Relaxed structures: Ir5Au

In Ir5Au, a fraction x of the Au atoms was replaced by Co. Every composition used one cell of 12 atoms with 2 of these sites, and the atoms and the lattice relaxed.

Ir5Au (P2/m), relaxed in r2SCAN (VASP):
{"group": "P2/m", "cell": {"a": 3.89, "b": 3.884, "c": 6.193, "beta": 108.29}, "sites": [["Au", "1e", 0.5, 0.5, 0], ["Ir", "1a", 0, 0, 0], ["Ir", "2m", 0.3291, 0, 0.6582], ["Ir", "2n", 0.1734, 0.5, 0.3473]]}

Ir5Au (P2/m), relaxed in PBEsol (VASP):
{"group": "P2/m", "cell": {"a": 3.867, "b": 3.864, "c": 6.154, "beta": 108.3}, "sites": [["Au", "1e", 0.5, 0.5, 0], ["Ir", "1a", 0, 0, 0], ["Ir", "2m", 0.3294, 0, 0.6587], ["Ir", "2n", 0.1729, 0.5, 0.3464]]}

Ir5Au (P2/m), relaxed in OFR2 (VASP):
{"group": "P2/m", "cell": {"a": 3.874, "b": 3.869, "c": 6.165, "beta": 108.3}, "sites": [["Au", "1e", 0.5, 0.5, 0], ["Ir", "1a", 0, 0, 0], ["Ir", "2m", 0.3293, 0, 0.6586], ["Ir", "2n", 0.1731, 0.5, 0.3467]]}

Ir10CoAu (C2/m), relaxed in PBEsol (VASP):
{"group": "C2/m", "cell": {"a": 7.661, "b": 7.65, "c": 6.054, "beta": 108.41}, "sites": [["Au", "2b", 0, 0.5, 0], ["Co", "2a", 0, 0, 0], ["Ir", "4e", 0.25, 0.25, 0], ["Ir", "4i", 0.1611, 0, 0.6616], ["Ir", "4i", 0.1683, 0.5, 0.6583], ["Ir", "8j", 0.0837, 0.2448, 0.3341]]}

Ir10CoAu (C2/m), relaxed in OFR2 (VASP):
{"group": "C2/m", "cell": {"a": 7.673, "b": 7.66, "c": 6.063, "beta": 108.41}, "sites": [["Au", "2b", 0, 0.5, 0], ["Co", "2a", 0, 0, 0], ["Ir", "4e", 0.25, 0.25, 0], ["Ir", "4i", 0.1611, 0, 0.6616], ["Ir", "4i", 0.1683, 0.5, 0.6582], ["Ir", "8j", 0.0836, 0.2447, 0.334]]}

Ir5Co (P2/m), relaxed in r2SCAN (VASP):
{"group": "P2/m", "cell": {"a": 3.803, "b": 3.786, "c": 6.009, "beta": 108.44}, "sites": [["Co", "1e", 0.5, 0.5, 0], ["Ir", "1a", 0, 0, 0], ["Ir", "2m", 0.3368, 0, 0.6734], ["Ir", "2n", 0.1672, 0.5, 0.3345]]}

Ir5Co (P2/m), relaxed in PBEsol (VASP):
{"group": "P2/m", "cell": {"a": 3.784, "b": 3.769, "c": 5.977, "beta": 108.44}, "sites": [["Co", "1e", 0.5, 0.5, 0], ["Ir", "1a", 0, 0, 0], ["Ir", "2m", 0.3367, 0, 0.6732], ["Ir", "2n", 0.1671, 0.5, 0.3342]]}
